Computed properties of Nb3RuCN2 (Imm2)

This crystal was modelled from Nb3MoCN2 (Imm2; itself made from Nb4N3 by substitution) by replacing Mo by Ru.

r2SCAN: meta-GGA DFT (our DFT code), gave the structure
HSE06: hybrid DFT (our DFT code), relaxed for itself
PBEsol: plane-wave DFT (our DFT code), relaxed for itself

Computing times, on virtual CPUs of a shared AMD EPYC server
Method | k-points | One run
r2SCAN (our DFT code) | 12×12×12 | 3 min on 1 CPU
PBEsol (our DFT code) | 12×12×12 | 77 s on 1 CPU
r2SCAN+SOC (our DFT code) | 12×12×12 | 2.8 min on 2 CPUs
MS-B86bl (VASP) | 12×12×12 | not given
HSE06 (our DFT code) | 10×10×10 | 72 s on 8 CPUs
HISS (our DFT code) | 10×10×10 | 91 s on 8 CPUs
PBEsol+DMFT (w2dynamics) | 10×10×10 | not given
One run is the wall time to compute the 7-atom cell from scratch, at fixed geometry with those k-points, plus any analysis of its bands, orbitals and charges, which differs between methods. DMFT's k-points and times are for primitive cells, which can have fewer atoms, and one run covers its bands and all the iterations of its loop.

The formation energy's elemental references include diamond-cubic C. HSE06 tends to make a metal's bands too wide and its moments too large, so a GGA is often nearer to measurement. The density of states is a broadened average over interpolated bands, and can be 20% or more from the value at the Fermi level itself.

Formation energy (eV/atom): r2SCAN gives −0.674, HSE06 gives −0.652, PBEsol gives −0.686
Volume per atom (Å³): r2SCAN gives 11.74, HSE06 gives 11.49, PBEsol gives 11.51
Density of states at E_F (states/eV per atom): r2SCAN gives 0.53, HSE06 gives 0.44, PBEsol gives 0.52
Highest phonon at Γ (cm⁻¹): PBEsol gives 700

It has no band gap in r2SCAN, and the states at the Fermi level are mainly Nb d and Ru d. It has none in HSE06 or HISS either. Dynamical mean-field theory (PBEsol+DMFT in w2dynamics; U = 3.1 eV and J = 0.48 eV on Nb d; U = 4.8 eV and J = 0.62 eV on Ru d; a static U of 6 eV on N p) describes the paramagnet at 600 K. Such results depend on U and J, and some true Mott insulators stay metals. The paramagnet is a Fermi liquid. It has a mass enhancement of 1.1 and no large unscreened d moment.

At 0 K, PBEsol finds an imaginary vibration in a supercell of 448 atoms, which may only come from too few k-points.

The crystal is orthorhombic (Imm2). Its primitive cell in JSON:
{"lattice_angstrom": [[-2.2163, 2.1669, 4.2788], [2.2163, -2.1669, 4.2788], [2.2163, 2.1669, -4.2788]], "species": ["C", "N", "N", "Nb", "Nb", "Nb", "Ru"], "fractional": [[0.2526, 0.7526, 0.5], [0.7552, 0.2552, 0.5], [0.9947, 0.9947, 0.0], [0.5002, 0.0002, 0.5], [0.7423, 0.7423, 0.0], [0.2413, 0.2413, 0.0], [0.0137, 0.5137, 0.5]]}